Relaxed structures: SnGeSi6

Hydrostatic pressure was applied to SnGeSi6. The atoms and the lattice relaxed at each pressure.

SnGeSi6 (Pmm2), relaxed in LDA (VASP):
{"group": "Pmm2", "cell": {"a": 3.939, "b": 3.94, "c": 11.187}, "sites": [["Ge", "1a", 0, 0, 0.2442], ["Si", "1a", 0, 0, 0.7692], ["Si", "1b", 0, 0.5, 0.3674], ["Si", "1b", 0, 0.5, 0.8854], ["Si", "1c", 0.5, 0, 0.121], ["Si", "1d", 0.5, 0.5, 0.0036], ["Si", "1d", 0.5, 0.5, 0.4831], ["Sn", "1c", 0.5, 0, 0.6262]]}

SnGeSi6 (Pmm2), relaxed in MS2 (GPAW):
{"group": "Pmm2", "cell": {"a": 3.953, "b": 3.953, "c": 11.252}, "sites": [["Ge", "1a", 0, 0, 0.2443], ["Si", "1a", 0, 0, 0.7686], ["Si", "1b", 0, 0.5, 0.3677], ["Si", "1b", 0, 0.5, 0.8852], ["Si", "1c", 0.5, 0, 0.121], ["Si", "1d", 0.5, 0.5, 0.0035], ["Si", "1d", 0.5, 0.5, 0.4836], ["Sn", "1c", 0.5, 0, 0.6261]]}

SnGeSi6 (Pmm2), at 1 GPa, relaxed in HSE06 (our DFT code):
{"group": "Pmm2", "cell": {"a": 3.942, "b": 3.942, "c": 11.203}, "sites": [["Ge", "1a", 0, 0, 0.2443], ["Si", "1a", 0, 0, 0.7684], ["Si", "1b", 0, 0.5, 0.3675], ["Si", "1b", 0, 0.5, 0.8851], ["Si", "1c", 0.5, 0, 0.1213], ["Si", "1d", 0.5, 0.5, 0.0036], ["Si", "1d", 0.5, 0.5, 0.4837], ["Sn", "1c", 0.5, 0, 0.6261]]}

SnGeSi6 (Pmm2), at 1 GPa, relaxed in PBEsol (GPAW):
{"group": "Pmm2", "cell": {"a": 3.941, "b": 3.942, "c": 11.187}, "sites": [["Ge", "1a", 0, 0, 0.2444], ["Si", "1a", 0, 0, 0.7685], ["Si", "1b", 0, 0.5, 0.3678], ["Si", "1b", 0, 0.5, 0.885], ["Si", "1c", 0.5, 0, 0.121], ["Si", "1d", 0.5, 0.5, 0.0034], ["Si", "1d", 0.5, 0.5, 0.4838], ["Sn", "1c", 0.5, 0, 0.6262]]}

SnGeSi6 (Pmm2), at 1 GPa, relaxed in r2SCAN (our DFT code):
{"group": "Pmm2", "cell": {"a": 3.944, "b": 3.944, "c": 11.21}, "sites": [["Ge", "1a", 0, 0, 0.2443], ["Si", "1a", 0, 0, 0.7686], ["Si", "1b", 0, 0.5, 0.3672], ["Si", "1b", 0, 0.5, 0.8852], ["Si", "1c", 0.5, 0, 0.1216], ["Si", "1d", 0.5, 0.5, 0.0038], ["Si", "1d", 0.5, 0.5, 0.4833], ["Sn", "1c", 0.5, 0, 0.626]]}

SnGeSi6 (Pmm2), at 1 GPa, relaxed in MS2 (GPAW):
{"group": "Pmm2", "cell": {"a": 3.938, "b": 3.938, "c": 11.211}, "sites": [["Ge", "1a", 0, 0, 0.2443], ["Si", "1a", 0, 0, 0.7687], ["Si", "1b", 0, 0.5, 0.3676], ["Si", "1b", 0, 0.5, 0.8852], ["Si", "1c", 0.5, 0, 0.121], ["Si", "1d", 0.5, 0.5, 0.0036], ["Si", "1d", 0.5, 0.5, 0.4835], ["Sn", "1c", 0.5, 0, 0.6261]]}

SnGeSi6 (Pmm2), at 2 GPa, relaxed in HSE06 (our DFT code):
{"group": "Pmm2", "cell": {"a": 3.928, "b": 3.928, "c": 11.163}, "sites": [["Ge", "1a", 0, 0, 0.2443], ["Si", "1a", 0, 0, 0.7685], ["Si", "1b", 0, 0.5, 0.3675], ["Si", "1b", 0, 0.5, 0.8851], ["Si", "1c", 0.5, 0, 0.1213], ["Si", "1d", 0.5, 0.5, 0.0036], ["Si", "1d", 0.5, 0.5, 0.4836], ["Sn", "1c", 0.5, 0, 0.6261]]}

SnGeSi6 (Pmm2), at 2 GPa, relaxed in PBEsol (GPAW):
{"group": "Pmm2", "cell": {"a": 3.926, "b": 3.927, "c": 11.145}, "sites": [["Ge", "1a", 0, 0, 0.2443], ["Si", "1a", 0, 0, 0.7686], ["Si", "1b", 0, 0.5, 0.3678], ["Si", "1b", 0, 0.5, 0.8851], ["Si", "1c", 0.5, 0, 0.121], ["Si", "1d", 0.5, 0.5, 0.0034], ["Si", "1d", 0.5, 0.5, 0.4837], ["Sn", "1c", 0.5, 0, 0.6262]]}

SnGeSi6 (Pmm2), at 2 GPa, relaxed in r2SCAN (our DFT code):
{"group": "Pmm2", "cell": {"a": 3.929, "b": 3.929, "c": 11.169}, "sites": [["Ge", "1a", 0, 0, 0.2443], ["Si", "1a", 0, 0, 0.7687], ["Si", "1b", 0, 0.5, 0.3672], ["Si", "1b", 0, 0.5, 0.8852], ["Si", "1c", 0.5, 0, 0.1216], ["Si", "1d", 0.5, 0.5, 0.0038], ["Si", "1d", 0.5, 0.5, 0.4832], ["Sn", "1c", 0.5, 0, 0.626]]}

SnGeSi6 (Pmm2), at 2 GPa, relaxed in MS2 (GPAW):
{"group": "Pmm2", "cell": {"a": 3.924, "b": 3.924, "c": 11.172}, "sites": [["Ge", "1a", 0, 0, 0.2443], ["Si", "1a", 0, 0, 0.7688], ["Si", "1b", 0, 0.5, 0.3676], ["Si", "1b", 0, 0.5, 0.8852], ["Si", "1c", 0.5, 0, 0.121], ["Si", "1d", 0.5, 0.5, 0.0036], ["Si", "1d", 0.5, 0.5, 0.4834], ["Sn", "1c", 0.5, 0, 0.6261]]}

SnGeSi6 (Pmm2), at 3 GPa, relaxed in HSE06 (our DFT code):
{"group": "Pmm2", "cell": {"a": 3.914, "b": 3.914, "c": 11.124}, "sites": [["Ge", "1a", 0, 0, 0.2443], ["Si", "1a", 0, 0, 0.7686], ["Si", "1b", 0, 0.5, 0.3674], ["Si", "1b", 0, 0.5, 0.8851], ["Si", "1c", 0.5, 0, 0.1213], ["Si", "1d", 0.5, 0.5, 0.0036], ["Si", "1d", 0.5, 0.5, 0.4835], ["Sn", "1c", 0.5, 0, 0.6261]]}

SnGeSi6 (Pmm2), at 3 GPa, relaxed in PBEsol (GPAW):
{"group": "Pmm2", "cell": {"a": 3.912, "b": 3.913, "c": 11.104}, "sites": [["Ge", "1a", 0, 0, 0.2443], ["Si", "1a", 0, 0, 0.7687], ["Si", "1b", 0, 0.5, 0.3677], ["Si", "1b", 0, 0.5, 0.8851], ["Si", "1c", 0.5, 0, 0.121], ["Si", "1d", 0.5, 0.5, 0.0034], ["Si", "1d", 0.5, 0.5, 0.4836], ["Sn", "1c", 0.5, 0, 0.6262]]}

SnGeSi6 (Pmm2), at 3 GPa, relaxed in r2SCAN (our DFT code):
{"group": "Pmm2", "cell": {"a": 3.916, "b": 3.916, "c": 11.13}, "sites": [["Ge", "1a", 0, 0, 0.2443], ["Si", "1a", 0, 0, 0.7688], ["Si", "1b", 0, 0.5, 0.3671], ["Si", "1b", 0, 0.5, 0.8853], ["Si", "1c", 0.5, 0, 0.1216], ["Si", "1d", 0.5, 0.5, 0.0039], ["Si", "1d", 0.5, 0.5, 0.4831], ["Sn", "1c", 0.5, 0, 0.626]]}

SnGeSi6 (Pmm2), at 3 GPa, relaxed in MS2 (GPAW):
{"group": "Pmm2", "cell": {"a": 3.911, "b": 3.911, "c": 11.135}, "sites": [["Ge", "1a", 0, 0, 0.2443], ["Si", "1a", 0, 0, 0.7688], ["Si", "1b", 0, 0.5, 0.3676], ["Si", "1b", 0, 0.5, 0.8852], ["Si", "1c", 0.5, 0, 0.121], ["Si", "1d", 0.5, 0.5, 0.0036], ["Si", "1d", 0.5, 0.5, 0.4833], ["Sn", "1c", 0.5, 0, 0.6261]]}

SnGeSi6 (Pmm2), at 4 GPa, relaxed in HSE06 (our DFT code):
{"group": "Pmm2", "cell": {"a": 3.901, "b": 3.901, "c": 11.088}, "sites": [["Ge", "1a", 0, 0, 0.2443], ["Si", "1a", 0, 0, 0.7687], ["Si", "1b", 0, 0.5, 0.3674], ["Si", "1b", 0, 0.5, 0.8852], ["Si", "1c", 0.5, 0, 0.1213], ["Si", "1d", 0.5, 0.5, 0.0036], ["Si", "1d", 0.5, 0.5, 0.4834], ["Sn", "1c", 0.5, 0, 0.6261]]}

SnGeSi6 (Pmm2), at 4 GPa, relaxed in PBEsol (GPAW):
{"group": "Pmm2", "cell": {"a": 3.899, "b": 3.899, "c": 11.066}, "sites": [["Ge", "1a", 0, 0, 0.2443], ["Si", "1a", 0, 0, 0.7688], ["Si", "1b", 0, 0.5, 0.3677], ["Si", "1b", 0, 0.5, 0.8851], ["Si", "1c", 0.5, 0, 0.121], ["Si", "1d", 0.5, 0.5, 0.0034], ["Si", "1d", 0.5, 0.5, 0.4835], ["Sn", "1c", 0.5, 0, 0.6262]]}

SnGeSi6 (Pmm2), at 4 GPa, relaxed in r2SCAN (our DFT code):
{"group": "Pmm2", "cell": {"a": 3.902, "b": 3.902, "c": 11.093}, "sites": [["Ge", "1a", 0, 0, 0.2443], ["Si", "1a", 0, 0, 0.7688], ["Si", "1b", 0, 0.5, 0.3671], ["Si", "1b", 0, 0.5, 0.8853], ["Si", "1c", 0.5, 0, 0.1216], ["Si", "1d", 0.5, 0.5, 0.0039], ["Si", "1d", 0.5, 0.5, 0.483], ["Sn", "1c", 0.5, 0, 0.626]]}

SnGeSi6 (Pmm2), at 4 GPa, relaxed in LDA (VASP):
{"group": "Pmm2", "cell": {"a": 3.883, "b": 3.884, "c": 11.026}, "sites": [["Ge", "1a", 0, 0, 0.2441], ["Si", "1a", 0, 0, 0.7696], ["Si", "1b", 0, 0.5, 0.3672], ["Si", "1b", 0, 0.5, 0.8856], ["Si", "1c", 0.5, 0, 0.121], ["Si", "1d", 0.5, 0.5, 0.0037], ["Si", "1d", 0.5, 0.5, 0.4827], ["Sn", "1c", 0.5, 0, 0.6262]]}

SnGeSi6 (Pmm2), at 4 GPa, relaxed in MS2 (GPAW):
{"group": "Pmm2", "cell": {"a": 3.898, "b": 3.898, "c": 11.099}, "sites": [["Ge", "1a", 0, 0, 0.2442], ["Si", "1a", 0, 0, 0.7689], ["Si", "1b", 0, 0.5, 0.3676], ["Si", "1b", 0, 0.5, 0.8853], ["Si", "1c", 0.5, 0, 0.121], ["Si", "1d", 0.5, 0.5, 0.0036], ["Si", "1d", 0.5, 0.5, 0.4832], ["Sn", "1c", 0.5, 0, 0.6261]]}
